Relaxed structures: MgTa2O6

In MgTa2O6, one O atom in 24 (site 4 of 4) was replaced by N, P or Cl. All runs used one cell of 36 atoms, in which the atoms and the lattice relaxed.

MgTa2O6 (Pmn21), relaxed in PBEsol:
{"group": "Pmn2_1", "cell": {"a": 7.497, "b": 5.491, "c": 5.151}, "sites": [["Mg", "2a", 0, 0.3237, 0.9668], ["O", "2a", 0, 0.2288, 0.3535], ["O", "2a", 0, 0.713, 0.0948], ["O", "4b", 0.1826, 0.0644, 0.8202], ["O", "4b", 0.1928, 0.5223, 0.7268], ["Ta", "4b", 0.2479, 0.7615, 0.9901]]}

N substituting for O (site 4 of 4) in MgTa2O6 (Pmn21), 1 in 24, spin-polarized, relaxed in PBEsol:
36
Lattice="0 5.4783 5.1676 0 -5.4801 5.1696 7.5359 -0.0009 5.1686" pbc="T T T"
Ta 1.909 -1.31 2.64
O 0.043 -1.254 3.361
O 2.398 0.367 3.508
O 0.006 1.564 4.682
Ta 1.872 1.317 5.21
Ta 5.664 1.317 5.21
Mg 0.016 3.705 5.336
O 3.768 1.26 5.906
O 1.382 -0.351 6.091
O 6.154 -0.351 6.091
O 1.377 5.128 6.106
O 1.419 -2.861 6.568
O 1.463 2.613 6.586
N 3.768 -1.622 7.314
O 3.768 3.903 7.27
Ta 1.851 -1.31 7.789
Ta 5.685 -1.31 7.789
Ta 5.627 4.168 7.808
Mg 3.768 -3.726 7.905
Mg 3.768 1.742 7.921
O 5.138 -5.113 8.678
O 2.364 0.352 8.683
O 5.172 0.352 8.683
O 2.283 -2.584 9.186
O 5.253 -2.584 9.186
O 2.326 2.856 9.167
O 5.21 2.856 9.167
O 7.529 -3.916 9.852
Ta 1.867 1.302 10.379
Ta 5.669 1.302 10.379
Mg 7.52 -1.775 10.506
O 3.768 1.252 11.071
O 6.159 -0.352 11.276
O 6.117 2.618 11.735
O 6.073 -2.867 11.756
O 7.492 -1.255 13.698

P substituting for O (site 4 of 4) in MgTa2O6 (Pmn21), 1 in 24, spin-polarized, relaxed in PBEsol:
36
Lattice="0 5.5222 5.1397 0 -5.5241 5.1416 7.6088 -0.0009 5.1407" pbc="T T T"
Ta 1.946 -1.332 2.62
O 0.072 -1.294 3.352
O 2.409 0.318 3.554
O 0.002 -3.947 4.63
Ta 1.861 -4.169 5.221
Ta 1.835 1.279 5.228
Ta 5.774 1.279 5.228
Mg 0.02 3.769 5.358
O 3.804 1.26 5.897
O 1.436 5.193 6.093
O 1.222 -0.262 6.151
O 6.387 -0.262 6.151
P 3.804 -1.437 6.368
O 1.364 -2.869 6.538
O 1.472 2.672 6.512
O 3.804 3.953 7.238
Ta 5.662 4.19 7.76
Ta 1.853 -1.331 7.851
Ta 5.756 -1.331 7.85
Mg 3.804 1.705 7.915
Mg 3.804 -3.822 7.987
O 5.2 -5.206 8.696
O 2.423 0.293 8.694
O 5.185 0.293 8.694
O 2.365 -2.662 9.092
O 5.244 -2.662 9.092
O 2.353 2.813 9.072
O 5.255 2.813 9.072
O 7.606 1.576 9.77
Ta 5.748 1.354 10.361
Mg 7.588 -1.755 10.5
O 3.804 1.353 11.077
O 6.173 -0.331 11.234
O 6.136 -2.852 11.654
O 6.245 2.653 11.677
O 7.537 -1.296 13.633
